Relaxed structures: SiO2

In SiO2, one Si atom in 9 was replaced by B or Ge. All runs used one cell of 27 atoms, in which the atoms and the lattice relaxed.

B substituting for Si in SiO2 (P3221), 1 in 9, spin-polarized, relaxed in PBEsol (Quantum ESPRESSO):
27
Lattice="4.8756 -0.0433 5.3662 -2.4697 4.2931 5.3613 -2.3813 -4.2262 5.3488" pbc="T T T"
Si 2.313 -0.018 3.634
O 1.423 1.117 4.36
O -1.566 -0.624 4.515
Si -1.213 -2.002 5.304
O 0.291 -1.801 5.885
O -2.063 2.523 6.008
O -2.22 -2.295 6.535
O 0.358 1.754 6.69
Si 1.3 -2.25 7.067
Si -1.146 2.007 7.24
O 3.245 0.715 7.59
O 0.778 -3.615 7.756
O -1.717 0.615 7.825
O 1.355 -1.054 8.159
O -3.542 -1.247 8.276
O -1.14 3.127 8.414
Si 2.354 0.062 8.787
Si -2.655 -0.064 8.961
O 1.417 1.146 9.535
O -3.66 1.042 9.61
O -1.683 -0.643 10.136
O 0.875 3.668 10.081
Si 1.356 2.259 10.705
Si -1.052 -1.961 10.846
O 0.425 -1.646 11.463
O 0.308 1.755 11.836
B 1.329 -2.195 12.486

Ge substituting for Si in SiO2 (P3221), 1 in 9, relaxed in PBEsol (Quantum ESPRESSO):
27
Lattice="4.9685 0.0207 5.4636 -2.4597 4.286 5.4576 -2.4839 -4.2865 5.447" pbc="T T T"
Si 2.327 0.003 3.609
O 1.35 1.138 4.237
O 3.259 -0.597 4.802
O -1.747 -0.605 4.913
Si -1.112 -1.981 5.489
O 0.357 -1.696 6.115
O -2.162 2.526 6.081
O 0.323 1.774 6.594
O -2.029 -2.594 6.687
Si -1.146 2.014 7.242
Si 1.329 -2.249 7.298
O 0.789 -3.66 7.89
O -1.674 0.614 7.878
O 3.269 0.504 7.957
O -1.059 3.124 8.424
O 1.368 -1.18 8.524
O -3.662 -1.061 8.505
Si -2.615 0.044 9.076
Si 2.304 -0.017 9.159
O -3.488 1.243 9.723
O 1.376 1.174 9.749
O -1.68 -0.612 10.227
Si -1.169 -2.017 10.852
Si 1.328 2.305 10.92
O 0.326 -1.75 11.425
O 0.342 1.811 12.115
Ge 1.333 -2.277 12.742
